Relaxed structures: PtCoO2

In PtCoO2, one O atom in 14 was replaced by F, P or Cl. All runs used one cell of 28 atoms, in which the atoms and the lattice relaxed.

PtCoO2 (R-3m), relaxed in r2SCAN+rVV10:
{"group": "R-3m", "cell": {"a": 2.811, "c": 17.769}, "sites": [["Co", "3a", 0, 0, 0], ["O", "6c", 0, 0, 0.3878], ["Pt", "3b", 0, 0, 0.5]]}

F substituting for O in PtCoO2 (R-3m), 1 in 14, relaxed in r2SCAN:
{"group": "R3", "cell": {"a": 7.498, "c": 17.879}, "sites": [["Co", "3a", 0, 0, 0.8574], ["Co", "9b", 0.0487, 0.2446, 0.5262], ["Co", "9b", 0.1411, 0.7131, 0.8567], ["F", "3a", 0, 0, 0.4666], ["O", "3a", 0, 0, 0.2421], ["O", "9b", 0.0466, 0.2381, 0.1362], ["O", "9b", 0.0502, 0.2381, 0.9121], ["O", "9b", 0.1435, 0.7141, 0.2451], ["O", "9b", 0.1446, 0.7158, 0.4699], ["Pt", "3a", 0, 0, 0.3509], ["Pt", "9b", 0.0476, 0.2382, 0.024], ["Pt", "9b", 0.1435, 0.7152, 0.3573]]}

F substituting for O in PtCoO2 (R-3m), 1 in 14, relaxed in PBEsol:
{"group": "R3", "cell": {"a": 7.455, "c": 17.82}, "sites": [["Co", "3a", 0, 0, 0.4291], ["Co", "9b", 0.0485, 0.2441, 0.098], ["Co", "9b", 0.1409, 0.713, 0.4281], ["F", "3a", 0, 0, 0.0365], ["O", "3a", 0, 0, 0.8131], ["O", "9b", 0.0467, 0.2382, 0.7075], ["O", "9b", 0.0507, 0.2381, 0.4838], ["O", "9b", 0.1437, 0.7139, 0.8168], ["O", "9b", 0.1448, 0.7161, 0.0412], ["Pt", "3a", 0, 0, 0.9218], ["Pt", "9b", 0.0479, 0.2385, 0.5955], ["Pt", "9b", 0.1435, 0.7153, 0.9289]]}

F substituting for O in PtCoO2 (R-3m), 1 in 14, relaxed in r2SCAN+rVV10:
{"group": "R3", "cell": {"a": 7.466, "c": 17.853}, "sites": [["Co", "3a", 0, 0, 0.4289], ["Co", "9b", 0.0486, 0.2443, 0.0976], ["Co", "9b", 0.1411, 0.7131, 0.4281], ["F", "3a", 0, 0, 0.0379], ["O", "3a", 0, 0, 0.8136], ["O", "9b", 0.0467, 0.2382, 0.7075], ["O", "9b", 0.0503, 0.2381, 0.4836], ["O", "9b", 0.1435, 0.714, 0.8167], ["O", "9b", 0.1446, 0.7159, 0.0412], ["Pt", "3a", 0, 0, 0.9224], ["Pt", "9b", 0.0476, 0.2383, 0.5955], ["Pt", "9b", 0.1434, 0.7151, 0.9288]]}

P substituting for O in PtCoO2 (R-3m), 1 in 14, relaxed in r2SCAN:
{"group": "R3", "cell": {"a": 7.518, "c": 18.152}, "sites": [["Co", "3a", 0, 0, 0.4308], ["Co", "9b", 0.0489, 0.2469, 0.0973], ["Co", "9b", 0.1391, 0.7113, 0.4275], ["O", "3a", 0, 0, 0.808], ["O", "9b", 0.0429, 0.2362, 0.7076], ["O", "9b", 0.0627, 0.2377, 0.486], ["O", "9b", 0.143, 0.7152, 0.8174], ["O", "9b", 0.1492, 0.717, 0.0419], ["P", "3a", 0, 0, 0.0344], ["Pt", "3a", 0, 0, 0.919], ["Pt", "9b", 0.0538, 0.2374, 0.5959], ["Pt", "9b", 0.146, 0.716, 0.929]]}

P substituting for O in PtCoO2 (R-3m), 1 in 14, relaxed in PBEsol:
{"group": "R3", "cell": {"a": 7.476, "c": 18.084}, "sites": [["Co", "3a", 0, 0, 0.1406], ["Co", "9b", 0.045, 0.8057, 0.8107], ["Co", "9b", 0.1364, 0.4215, 0.1406], ["O", "3a", 0, 0, 0.7638], ["O", "9b", 0.048, 0.8097, 0.4203], ["O", "9b", 0.0514, 0.8162, 0.1962], ["O", "9b", 0.1397, 0.4298, 0.5306], ["O", "9b", 0.1581, 0.4293, 0.752], ["P", "3a", 0, 0, 0.5378], ["Pt", "3a", 0, 0, 0.6532], ["Pt", "9b", 0.0494, 0.8127, 0.3089], ["Pt", "9b", 0.1492, 0.429, 0.6422]]}

P substituting for O in PtCoO2 (R-3m), 1 in 14, relaxed in r2SCAN+rVV10:
{"group": "R3", "cell": {"a": 7.486, "c": 18.13}, "sites": [["Co", "3a", 0, 0, 0.4308], ["Co", "9b", 0.0489, 0.247, 0.0974], ["Co", "9b", 0.139, 0.7112, 0.4274], ["O", "3a", 0, 0, 0.8081], ["O", "9b", 0.0427, 0.2361, 0.7075], ["O", "9b", 0.0627, 0.2377, 0.4861], ["O", "9b", 0.143, 0.7151, 0.8176], ["O", "9b", 0.1492, 0.717, 0.0418], ["P", "3a", 0, 0, 0.0342], ["Pt", "3a", 0, 0, 0.9189], ["Pt", "9b", 0.0535, 0.2374, 0.5959], ["Pt", "9b", 0.1459, 0.7159, 0.929]]}

Cl substituting for O in PtCoO2 (R-3m), 1 in 14, relaxed in r2SCAN:
{"group": "R3", "cell": {"a": 7.556, "c": 18.062}, "sites": [["Cl", "3a", 0, 0, 0.5374], ["Co", "3a", 0, 0, 0.1415], ["Co", "9b", 0.0454, 0.8064, 0.8105], ["Co", "9b", 0.132, 0.4153, 0.1392], ["O", "3a", 0, 0, 0.7621], ["O", "9b", 0.0478, 0.8082, 0.4204], ["O", "9b", 0.0486, 0.8139, 0.196], ["O", "9b", 0.1407, 0.4306, 0.5304], ["O", "9b", 0.15, 0.429, 0.7535], ["Pt", "3a", 0, 0, 0.6547], ["Pt", "9b", 0.0477, 0.8105, 0.309], ["Pt", "9b", 0.1434, 0.4296, 0.6424]]}

Cl substituting for O in PtCoO2 (R-3m), 1 in 14, relaxed in PBEsol:
{"group": "R3", "cell": {"a": 7.514, "c": 17.975}, "sites": [["Cl", "3a", 0, 0, 0.4637], ["Co", "3a", 0, 0, 0.8584], ["Co", "9b", 0.0497, 0.2508, 0.5271], ["Co", "9b", 0.1396, 0.712, 0.8562], ["O", "3a", 0, 0, 0.2381], ["O", "9b", 0.0434, 0.2357, 0.1359], ["O", "9b", 0.0545, 0.2375, 0.9134], ["O", "9b", 0.1414, 0.7143, 0.2465], ["O", "9b", 0.1471, 0.715, 0.4703], ["Pt", "3a", 0, 0, 0.3459], ["Pt", "9b", 0.0476, 0.2372, 0.0242], ["Pt", "9b", 0.1438, 0.7146, 0.3576]]}

Cl substituting for O in PtCoO2 (R-3m), 1 in 14, relaxed in r2SCAN+rVV10:
{"group": "R3", "cell": {"a": 7.524, "c": 18.037}, "sites": [["Cl", "3a", 0, 0, 0.4625], ["Co", "3a", 0, 0, 0.8585], ["Co", "9b", 0.0499, 0.2512, 0.5274], ["Co", "9b", 0.1396, 0.712, 0.8561], ["O", "3a", 0, 0, 0.238], ["O", "9b", 0.0434, 0.236, 0.1361], ["O", "9b", 0.0545, 0.2377, 0.9133], ["O", "9b", 0.1416, 0.7143, 0.2464], ["O", "9b", 0.1473, 0.7154, 0.4705], ["Pt", "3a", 0, 0, 0.3453], ["Pt", "9b", 0.0472, 0.2371, 0.0243], ["Pt", "9b", 0.1439, 0.7144, 0.3577]]}
